Relaxed structures: MgTl

The amount of Sn in MgTl was varied, by putting it in place of one Tl atom in cells of 32, 16 and 8 atoms. In each cell the atoms and the lattice relaxed.

MgTl (Pm-3m), relaxed in r2SCAN+D3(BJ) (GPAW):
{"group": "Pm-3m", "cell": {"a": 3.589}, "sites": [["Mg", "1a", 0, 0, 0], ["Tl", "1b", 0.5, 0.5, 0.5]]}

MgTl (Pm-3m), relaxed in PBE+D3 (CP2K):
{"group": "Pm-3m", "cell": {"a": 3.708}, "sites": [["Mg", "1a", 0, 0, 0], ["Tl", "1b", 0.5, 0.5, 0.5]]}

Sn substituting for Tl in MgTl (Pm-3m), 6.25% Sn, relaxed in PBEsol (VASP):
{"group": "Fm-3m", "cell": {"a": 14.453}, "sites": [["Mg", "32f", 0.1249, 0.1249, 0.3751], ["Mg", "32f", 0.1251, 0.1251, 0.1251], ["Sn", "4b", 0, 0, 0.5], ["Tl", "4a", 0, 0, 0], ["Tl", "8c", 0.25, 0.25, 0.25], ["Tl", "24d", 0, 0.25, 0.25], ["Tl", "24e", 0, 0, 0.25]]}

Sn substituting for Tl in MgTl (Pm-3m), 6.25% Sn, relaxed in PBE+D3 (CP2K):
{"group": "Fm-3m", "cell": {"a": 14.811}, "sites": [["Mg", "32f", 0.1249, 0.1249, 0.3751], ["Mg", "32f", 0.1254, 0.1254, 0.1254], ["Sn", "4b", 0, 0, 0.5], ["Tl", "4a", 0, 0, 0], ["Tl", "8c", 0.25, 0.25, 0.25], ["Tl", "24d", 0, 0.25, 0.25], ["Tl", "24e", 0, 0, 0.2498]]}

Sn substituting for Tl in MgTl (Pm-3m), 12.5% Sn, relaxed in PBEsol (VASP):
{"group": "Pm-3m", "cell": {"a": 7.216}, "sites": [["Mg", "8g", 0.2519, 0.2519, 0.2519], ["Sn", "1a", 0, 0, 0], ["Tl", "1b", 0.5, 0.5, 0.5], ["Tl", "3c", 0, 0.5, 0.5], ["Tl", "3d", 0, 0, 0.5]]}

Sn substituting for Tl in MgTl (Pm-3m), 12.5% Sn, relaxed in PBE+D3 (CP2K):
{"group": "Pm-3m", "cell": {"a": 7.404}, "sites": [["Mg", "8g", 0.25, 0.25, 0.25], ["Sn", "1a", 0, 0, 0], ["Tl", "1b", 0.5, 0.5, 0.5], ["Tl", "3c", 0, 0.5, 0.5], ["Tl", "3d", 0, 0, 0.5]]}

Sn substituting for Tl in MgTl (Pm-3m), 25% Sn, relaxed in PBEsol (VASP):
{"group": "Im-3m", "cell": {"a": 7.234}, "sites": [["Mg", "8c", 0.25, 0.25, 0.25], ["Sn", "2a", 0, 0, 0], ["Tl", "6b", 0, 0, 0.5]]}

Sn substituting for Tl in MgTl (Pm-3m), 25% Sn, relaxed in PBE (ABINIT):
{"group": "Im-3m", "cell": {"a": 7.368}, "sites": [["Mg", "8c", 0.25, 0.25, 0.25], ["Sn", "2a", 0, 0, 0], ["Tl", "6b", 0, 0, 0.5]]}

Sn substituting for Tl in MgTl (Pm-3m), 25% Sn, relaxed in r2SCAN+D3(BJ) (GPAW):
{"group": "Im-3m", "cell": {"a": 7.189}, "sites": [["Mg", "8c", 0.25, 0.25, 0.25], ["Sn", "2a", 0, 0, 0], ["Tl", "6b", 0, 0, 0.5]]}

Sn substituting for Tl in MgTl (Pm-3m), 25% Sn, relaxed in PBE+D3 (CP2K):
{"group": "Im-3m", "cell": {"a": 7.411}, "sites": [["Mg", "8c", 0.25, 0.25, 0.25], ["Sn", "2a", 0, 0, 0], ["Tl", "6b", 0, 0, 0.5]]}
